Computed properties of HfTi3Se8 (P-43m)

HfTi3Se8 was modelled from HfZr3O8 (P-42m; itself made from ZrO2 by substitution) by replacing O by Se, then replacing Zr by Ti.

Method
Structure relaxed by r2SCAN in the program VASP. Also run on that structure: LAK (VASP). Relaxed separately: PBEsol (VASP) and the machine-learned potential PET-OMAD-S.

Computing times, on virtual CPUs of a shared server
Method | k-points | One run
r2SCAN (VASP) | 5×5×5 | 3 min on 1 CPU
PBEsol (VASP) | 5×5×5 | 87 s on 1 CPU
LAK (VASP) | 5×5×5 | 4.8 min on 1 CPU
PET-OMAD-S | n/a | under 1 s on 1 CPU
One run is the wall time to compute the 12-atom cell from scratch, at fixed geometry with those k-points, plus any analysis of its bands, orbitals and charges, which differs between methods.

A machine-learned potential finds that this structure, once disturbed, distorts and gains at least 250 meV per atom.

Structure
Cubic, P-43m (No. 215), with a = 6.394 Å
Se 4e (0.215, 0.215, 0.785), 4e (0.268, 0.268, 0.268)
Ti 3d (0, 0, 1/2)
Hf 1b (1/2, 1/2, 1/2)

Hf has 8 Se at 2.57 to 3.16 Å; Ti has 8 Se at 2.66 to 2.84 Å.

Properties
Band gap (eV): r2SCAN gives 0.31, PBEsol gives 0.00, LAK gives 0.42
Formation energy (eV/atom): r2SCAN gives −0.945, PBEsol gives −0.827, PET-OMAD-S gives −0.824
Volume per atom (Å³): r2SCAN gives 21.79, PBEsol gives 21.09, PET-OMAD-S gives 21.14
Harmonic-mean electron mass (m_e): r2SCAN gives 0.259

In r2SCAN the gap is direct; the valence edge is mainly Se p; the conduction edge is mainly Ti d.

Stability
At 0 K, PET-OMAD-S finds a vibration that is very soft or unstable.